Trigonal HfPt2S4Se2 from first principles

HfPt2S4Se2 was derived from HfZr2S4Se2 (P-3m1; itself made from ZrS2 by substitution) by replacing Zr by Sn, then replacing Sn by Pt.

Method
Our DFT code relaxed the cell in r2SCAN+rVV10, with our DFT code's soft PAW datasets, plane waves to 500 eV, Gaussian smearing of 0.1 eV. That geometry also served for the hybrid HSE06 (our DFT code) and the hybrid HSE12s (our DFT code). A copy was also relaxed with rVV10 (our DFT code).

Computing times, on virtual CPUs of a shared AMD EPYC server
Method | k-points | One run
r2SCAN+rVV10 (our DFT code) | 9×9×2 | 49 s on 1 CPU
r2SCAN+rVV10 (VASP) | 9×9×2 | not given
rVV10 (our DFT code) | 9×9×2 | 24 s on 1 CPU
r2SCAN (VASP) | 9×9×2 | not given
HSE06 (our DFT code) | 5×5×1 | 44 s on 1 CPU
HSE12s (our DFT code) | 5×5×1 | 50 s on 1 CPU
One run is the wall time to compute the 9-atom cell from scratch, at fixed geometry with those k-points, plus any analysis of its bands, orbitals and charges, which differs between methods.

Spin-orbit coupling is left out of the properties listed below, though the crystal holds Pt. The formation energy's elemental references include the S8 molecule. HSE12s is a refit of the screened hybrid HSE06, with more exact exchange of half the range.

Structure
The crystal is trigonal, P-3m1 (No. 164), with a = 3.625 Å, c = 16.714 Å. Its sites are S 2d (1/3, 2/3, 0.0862), 2d (2/3, 1/3, 0.2587); Se 2d (1/3, 2/3, 0.4110); Pt 2c (0, 0, 0.3313); Hf 1a (0, 0, 0). Hf has 6 S at 2.54 Å; Pt has 3 S at 2.42 and 3 Se at 2.48 Å.

Properties
Property | Method and value
Band gap (eV) | r2SCAN+rVV10 gives 0.86, HSE06 gives 1.23, rVV10 gives 0.45, HSE12s gives 1.20
Formation energy (eV/atom) | r2SCAN+rVV10 gives −0.933, rVV10 gives −0.821
Volume per atom (Å³) | r2SCAN+rVV10 gives 21.14, rVV10 gives 21.63
Bulk modulus (GPa) | rVV10 gives 45
Harmonic-mean electron mass (m_e) | r2SCAN+rVV10 gives 0.625, rVV10 gives 0.634
Harmonic-mean hole mass (m_e) | r2SCAN+rVV10 gives 1.18, rVV10 gives 0.73

In r2SCAN+rVV10 the gap is indirect; the valence edge is mainly S p and Se p; the conduction edge is mainly Hf d. BEEF-vdW in the program VASP disagrees on the harmonic-mean hole mass, giving 1.81 m_e.

Stability
At 0 K, r2SCAN+rVV10 finds no imaginary vibration at the zone centre.